Relaxed structures: In3Ga2As2Sb3

In In3Ga2As2Sb3, one As atom in 6 (next to 3 Ga and 1 In) was replaced by Si or Se. All runs used one cell of 30 atoms, in which the atoms and the lattice relaxed.

Si substituting for As (next to 3 Ga and 1 In) in In3Ga2As2Sb3 (Cm), 1 in 6, relaxed in PBEsol (VASP):
30
Lattice="-7.2639 -6.4819 -0.0325 -7.2639 6.4819 -0.0325 5.2792 0 -9.3028" pbc="T T T"
In -1.87 -2.159 -9.291
In -9.06 0 -9.294
In -1.87 2.159 -9.291
As 0.751 -2.171 -8.901
Si -6.513 0 -8.946
As 0.751 2.171 -8.901
Ga -5.999 -2.095 -7.791
Ga -5.999 2.095 -7.791
Ga 1.266 0 -7.713
Sb -3.467 -2.179 -6.982
Sb 3.804 0 -6.964
Sb -3.467 2.179 -6.982
In -2.716 -4.33 -5.369
Sb -7.175 -2.172 -5.399
In -2.748 0 -5.388
Sb 0.059 0 -5.353
Sb -7.175 2.172 -5.399
In -2.716 4.33 -5.369
In -6.443 -4.324 -3.778
In -6.434 0 -3.81
In -6.443 4.324 -3.778
As -3.914 -4.331 -3.021
As -3.917 0 -3.021
As -3.914 4.331 -3.021
Ga -3.414 -2.168 -1.814
Ga -10.694 0 -1.787
Ga -3.414 2.168 -1.814
Sb -8.041 -4.343 -1.482
Sb -8.036 0 -1.518
Sb -8.041 4.343 -1.482

Se substituting for As (next to 3 Ga and 1 In) in In3Ga2As2Sb3 (Cm), 1 in 6, relaxed in PBEsol (VASP):
30
Lattice="-7.3122 -6.5841 0.0124 -7.3122 6.5841 0.0124 5.3721 0 -9.2925" pbc="T T T"
In -1.838 -2.194 -9.245
In -9.216 0 -9.231
In -1.838 2.194 -9.245
As 0.795 -2.158 -8.894
Se -6.497 0 -8.856
As 0.795 2.158 -8.894
Ga 1.349 0 -7.677
Ga -5.952 -2.324 -7.615
Ga -5.952 2.324 -7.615
Sb -3.414 -2.183 -6.917
Sb 3.88 0 -6.897
Sb -3.414 2.183 -6.917
In -2.749 -4.378 -5.323
Sb -7.237 -2.188 -5.31
In -2.739 0 -5.312
Sb 0.088 0 -5.346
Sb -7.237 2.188 -5.31
In -2.749 4.378 -5.323
In -6.458 -4.397 -3.789
In -6.449 0 -3.77
In -6.458 4.397 -3.789
As -3.944 -4.376 -2.962
As -3.933 0 -2.96
As -3.944 4.376 -2.962
Ga -3.385 -2.184 -1.775
Ga -10.68 0 -1.834
Ga -3.385 2.184 -1.775
Sb -8.044 -4.377 -1.466
Sb -8.051 0 -1.45
Sb -8.044 4.377 -1.466
